Relaxed structures: CH6BF4N3

Hydrostatic pressure was applied to CH6BF4N3. The atoms and the lattice relaxed at each pressure.

CH6BF4N3 (R3m), relaxed in PBEsol+D3(BJ) (SIESTA):
{"group": "R3m", "cell": {"a": 7.272, "c": 8.25}, "sites": [["B", "3a", 0, 0, 0.5826], ["C", "3a", 0, 0, 0.9899], ["F", "3a", 0, 0, 0.4132], ["F", "9b", 0.2118, 0.1059, 0.6431], ["H", "18c", 0.0265, 0.2987, 0.9904], ["N", "9b", 0.1072, 0.2143, 0.9895]]}

CH6BF4N3 (R3m), at 1 GPa, relaxed in HSE06+D3 (VASP) (doubtful: the pseudopotential, basis or grid may have caused an error):
{"group": "R3m", "cell": {"a": 7.326, "c": 8.211}, "sites": [["B", "3a", 0, 0, 0.5781], ["C", "3a", 0, 0, 0.9921], ["F", "3a", 0, 0, 0.4096], ["F", "9b", 0.2079, 0.1039, 0.6379], ["H", "18c", 0.0278, 0.291, 0.9929], ["N", "9b", 0.1044, 0.2089, 0.9917]]}

CH6BF4N3 (R3m), at 1 GPa, relaxed in rVV10 (our DFT code):
{"group": "R3m", "cell": {"a": 7.349, "c": 8.15}, "sites": [["B", "3a", 0, 0, 0.5767], ["C", "3a", 0, 0, 0.9922], ["F", "3a", 0, 0, 0.405], ["F", "9b", 0.2099, 0.105, 0.6378], ["H", "18c", 0.0279, 0.293, 0.9941], ["N", "9b", 0.1052, 0.2105, 0.9913]]}

CH6BF4N3 (R3m), at 1 GPa, relaxed in r2SCAN+D3(BJ) (our DFT code):
{"group": "R3m", "cell": {"a": 7.321, "c": 8.057}, "sites": [["B", "3a", 0, 0, 0.5758], ["C", "3a", 0, 0, 0.992], ["F", "3a", 0, 0, 0.4041], ["F", "9b", 0.2079, 0.104, 0.6366], ["H", "18c", 0.0276, 0.2913, 0.9952], ["N", "9b", 0.1047, 0.2095, 0.991]]}

CH6BF4N3 (R3m), at 3 GPa, relaxed in HSE06+D3 (VASP) (doubtful: the pseudopotential, basis or grid may have caused an error):
{"group": "R3m", "cell": {"a": 7.249, "c": 7.821}, "sites": [["B", "3a", 0, 0, 0.576], ["C", "3a", 0, 0, 0.9936], ["F", "3a", 0, 0, 0.3993], ["F", "9b", 0.2096, 0.1048, 0.6387], ["H", "18c", 0.0279, 0.2935, 0.9938], ["N", "9b", 0.1054, 0.2107, 0.9928]]}

CH6BF4N3 (R3m), at 3 GPa, relaxed in rVV10 (our DFT code):
{"group": "R3m", "cell": {"a": 7.279, "c": 7.761}, "sites": [["B", "3a", 0, 0, 0.5741], ["C", "3a", 0, 0, 0.9935], ["F", "3a", 0, 0, 0.394], ["F", "9b", 0.2115, 0.1057, 0.6382], ["H", "18c", 0.0279, 0.2952, 0.9957], ["N", "9b", 0.106, 0.2121, 0.992]]}

CH6BF4N3 (R3m), at 3 GPa, relaxed in r2SCAN+D3(BJ) (our DFT code):
{"group": "R3m", "cell": {"a": 7.245, "c": 7.678}, "sites": [["B", "3a", 0, 0, 0.5735], ["C", "3a", 0, 0, 0.9932], ["F", "3a", 0, 0, 0.3934], ["F", "9b", 0.2097, 0.1048, 0.6371], ["H", "18c", 0.0277, 0.2938, 0.9966], ["N", "9b", 0.1056, 0.2112, 0.9916]]}

CH6BF4N3 (R3m), at 3 GPa, relaxed in PBEsol+D3(BJ) (SIESTA):
{"group": "R3m", "cell": {"a": 7.173, "c": 7.582}, "sites": [["B", "3a", 0, 0, 0.5777], ["C", "3a", 0, 0, 0.9934], ["F", "3a", 0, 0, 0.3941], ["F", "9b", 0.2139, 0.1069, 0.6435], ["H", "18c", 0.0266, 0.3019, 0.9922], ["N", "9b", 0.1083, 0.2166, 0.9924]]}
